Relaxed structures: ZrSHBr

Sheets with different numbers of (0001) layers were taken from layered ZrSHBr, stacked as in the bulk. Indices refer to the conventional cell of the ordered crystal (R3m). Each sheet stands free in vacuum, and its atoms and in-plane lattice relaxed.

ZrSHBr (R3m), relaxed in rVV10:
{"group": "R3m", "cell": {"a": 3.587, "c": 19.805}, "sites": [["Br", "3a", 0, 0, 0.2339], ["H", "3a", 0, 0, 0.6605], ["S", "3a", 0, 0, 0.4139], ["Zr", "3a", 0, 0, 0.0006]]}

ZrSHBr (R3m), relaxed in r2SCAN+D3(BJ)-ATM:
{"group": "R3m", "cell": {"a": 3.55, "c": 19.934}, "sites": [["Br", "3a", 0, 0, 0.2359], ["H", "3a", 0, 0, 0.6606], ["S", "3a", 0, 0, 0.4121], ["Zr", "3a", 0, 0, 0.0003]]}

A sheet of ZrSHBr (R3m), 1 layer, relaxed in r2SCAN+D3(BJ):
4
Lattice="3.553 0 0 -1.7765 3.077 0 0 0 16.5647" pbc="T T F"
Br 0 0 6.515
H 0 2.051 8.343
Zr 1.776 1.026 8.494
S 0 0 10.041

A sheet of ZrSHBr (R3m), 1 layer, relaxed in rVV10:
4
Lattice="3.5893 0 0 -1.7946 3.1084 0 0 0 16.5647" pbc="T T F"
Br 0 0 6.486
H 0 2.072 8.34
Zr 1.795 1.036 8.501
S 0 0 10.066

A sheet of ZrSHBr (R3m), 1 layer, relaxed in r2SCAN+D3(BJ)-ATM:
4
Lattice="3.554 0 0 -1.777 3.0779 0 0 0 16.5647" pbc="T T F"
Br 0 0 6.516
H 0 2.052 8.343
Zr 1.777 1.026 8.494
S 0 0 10.04

A sheet of ZrSHBr (R3m), 2 layers, relaxed in r2SCAN+D3(BJ):
8
Lattice="3.5511 0 0 -1.7755 3.0753 0 0 0 23.1662" pbc="T T F"
Br 0 0 6.469
H 0 2.05 8.298
Zr 1.776 1.025 8.448
S 0 0 9.994
Br 1.776 1.025 13.165
H 0 0 14.988
Zr 0 2.05 15.141
S 1.776 1.025 16.688

A sheet of ZrSHBr (R3m), 2 layers, relaxed in rVV10:
8
Lattice="3.5891 0 0 -1.7946 3.1083 0 0 0 23.1662" pbc="T T F"
Br 0 0 6.444
H 0 2.072 8.3
Zr 1.795 1.036 8.458
S 0 0 10.024
Br 1.795 1.036 13.13
H 0 0 14.982
Zr 0 2.072 15.144
S 1.795 1.036 16.708

A sheet of ZrSHBr (R3m), 2 layers, relaxed in r2SCAN+D3(BJ)-ATM:
8
Lattice="3.5534 0 0 -1.7767 3.0773 0 0 0 23.1662" pbc="T T F"
Br 0 0 6.448
H 0 2.052 8.277
Zr 1.777 1.026 8.427
S 0 0 9.972
Br 1.777 1.026 13.186
H 0 0 15.01
Zr 0 2.052 15.162
S 1.777 1.026 16.709

A sheet of ZrSHBr (R3m), 4 layers, relaxed in r2SCAN+D3(BJ):
16
Lattice="3.5489 0 0 -1.7745 3.0735 0 0 0 36.3691" pbc="T T F"
Br 0 0 6.42
H 0 2.049 8.255
Zr 1.774 1.024 8.4
S 0 0 9.951
Br 1.774 1.024 13.101
H 0 0 14.922
Zr 0 2.049 15.061
S 1.774 1.024 16.615
Br 0 2.049 19.754
H 1.774 1.024 21.575
Zr 0 0 21.714
S 0 2.049 23.268
Br 0 0 26.416
H 0 2.049 28.243
Zr 1.774 1.024 28.379
S 0 0 29.932

A sheet of ZrSHBr (R3m), 4 layers, relaxed in rVV10:
16
Lattice="3.5885 0 0 -1.7943 3.1077 0 0 0 36.3691" pbc="T T F"
Br 0 0 6.391
H 0 2.072 8.252
Zr 1.794 1.036 8.406
S 0 0 9.976
Br 1.794 1.036 13.069
H 0 0 14.919
Zr 0 2.072 15.065
S 1.794 1.036 16.639
Br 0 2.072 19.726
H 1.794 1.036 21.575
Zr 0 0 21.722
S 0 2.072 23.296
Br 0 0 26.387
H 0 2.072 28.242
Zr 1.794 1.036 28.386
S 0 0 29.956

A sheet of ZrSHBr (R3m), 4 layers, relaxed in r2SCAN+D3(BJ)-ATM:
16
Lattice="3.5534 0 0 -1.7767 3.0773 0 0 0 36.3691" pbc="T T F"
Br 0 0 6.383
H 0 2.052 8.217
Zr 1.777 1.026 8.362
S 0 0 9.912
Br 1.777 1.026 13.089
H 0 0 14.912
Zr 0 2.052 15.05
S 1.777 1.026 16.603
Br 0 2.052 19.765
H 1.777 1.026 21.587
Zr 0 0 21.726
S 0 2.052 23.279
Br 0 0 26.454
H 0 2.052 28.281
Zr 1.777 1.026 28.417
S 0 0 29.968
